Computed properties of Ge3SnS2Se2 (Cmmm)

This crystal was derived from Pb3SnS2Se2 (Cmmm; itself made from PbSe by substitution) by replacing Pb by Ge.

How was it computed?
We optimised the atoms and lattice with plane-wave r2SCAN in our DFT code, keeping the symmetry. For comparison we relaxed it with PBEsol (our DFT code) and the machine-learned potential PET-MAD-S 1.6.

Computing times, on virtual CPUs of a shared AMD EPYC server
Method | k-points | One run
r2SCAN (our DFT code) | 5×5×9 | 51 s on 1 CPU
PBEsol (our DFT code) | 5×5×9 | 47 s on 1 CPU
r2SCAN+SOC (our DFT code) | 5×5×9 | 68 s on 2 CPUs
mTASK (VASP) | 5×5×9 | not given
HSE06 (our DFT code) | 5×5×9 | 47 s on 6 CPUs
PBE0+SOC (our DFT code) | 3×3×5 | 2.2 min on 4 CPUs
PET-MAD-S 1.6 | n/a | under 1 s on 1 CPU
One run is the wall time to compute the 8-atom cell from scratch, at fixed geometry with those k-points, plus any analysis of its bands, orbitals and charges, which differs between methods. Semilocal runs correct the energies, forces and stresses of PBE0+SOC (our DFT code) for a coarse k-mesh, and a single run's time leaves them out.

A machine-learned potential finds that this structure, once disturbed, distorts and gains at least 45 meV per atom. The formation energy's elemental references include the S8 molecule.

What does the calculation predict?
Formation energy (eV/atom): r2SCAN gives −0.173, PBEsol gives −0.273, PET-MAD-S 1.6 gives −0.187
Volume per atom (Å³): r2SCAN gives 22.24, PBEsol gives 21.53, PET-MAD-S 1.6 gives 22.49
Bulk modulus (GPa): PBEsol gives 66, PET-MAD-S 1.6 gives 56
Shear modulus (GPa): PBEsol gives 42, PET-MAD-S 1.6 gives 34
Debye temperature from elasticity (K): PBEsol gives 331, PET-MAD-S 1.6 gives 301
Highest TO phonon at Γ (cm⁻¹): r2SCAN gives 223, PBEsol gives 224, PET-MAD-S 1.6 gives 210

It has no band gap in r2SCAN.

What is known of its stability?
The polar vibrations of monochalcogenides of Ge, Sn or Pb are sensitive to the pseudopotential, the basis and, with a narrow gap or none, the k-mesh. Under one functional, two programs can differ on them by tens of cm⁻¹, and even on whether the cell is stable, so a difference between methods needn't come from the functional. At 0 K, r2SCAN finds it unstable, with imaginary vibration at the zone centre (down to 168i cm⁻¹).

Where are the atoms?
The crystal is orthorhombic (Cmmm). Its primitive cell in POSCAR format:
Ge3SnS2Se2
1.0
3.9892 -5.6013 0
3.9892 5.6013 0
0 0 3.9818
S Se Sn Ge
2 2 1 3
Direct
0.2555 0.7445 0.5
0.7445 0.2555 0.5
0.262 0.262 0
0.738 0.738 0
0 0 0.5
0.5 0 0
0.5 0.5 0.5
0 0.5 0

Sn has 2 S at 2.86 and 4 Se at 2.89 Å.